Trigonal Cu2ZnSiO4 from first principles

Cu2ZnSiO4 was built from Cu2ZnSnO4 (P-3m1; itself made from CuGaO2 by substitution) by replacing Sn by Si.

We optimised the atoms and lattice with plane-wave PBEsol in VASP, keeping the symmetry. For comparison we relaxed it with the machine-learned potential MACE-MPA-0.

Computing times, on virtual CPUs of a shared server
Method | k-points | One run
PBEsol (VASP) | 14×14×4 | 3.3 min on 8 CPUs
MACE-MPA-0 | n/a | under 1 s on 1 CPU
One run is the wall time to compute the 8-atom cell from scratch, at fixed geometry with those k-points, plus any analysis of its bands, orbitals and charges, which differs between methods.

A machine-learned potential finds that this structure, once disturbed, distorts and gains at least 156 meV per atom. The density of states is a broadened average over interpolated bands, and can be 20% or more from the value at the Fermi level itself. PBEsol often misses the gap of magnetic compounds like this one. The spins were started parallel, and another order may lie lower.

The crystal is trigonal (P-3m1). Its primitive cell in POSCAR format:
Cu2ZnSiO4
1.0
2.9087 0 0
-1.4544 2.519 0
0 0 11.6301
O Cu Zn Si
4 2 1 1
Direct
0.3333 0.6667 0.4239
0.6667 0.3333 0.9026
0.3333 0.6667 0.0974
0.6667 0.3333 0.5761
0.6667 0.3333 0.7503
0.3333 0.6667 0.2497
0 0 0
0 0 0.5

Property | Method and value
Formation energy (eV/atom) | PBEsol gives −1.074, MACE-MPA-0 gives −1.201
Spin moment per atom (μB) | PBEsol gives 0.03
Volume per atom (Å³) | PBEsol gives 10.65, MACE-MPA-0 gives 10.88
Bulk modulus (GPa) | MACE-MPA-0 gives 134
Density of states at E_F (states/eV per atom) | PBEsol gives 0.32

It has no band gap in PBEsol.

At 0 K, MACE-MPA-0 finds no imaginary vibration in a supercell of 32 atoms.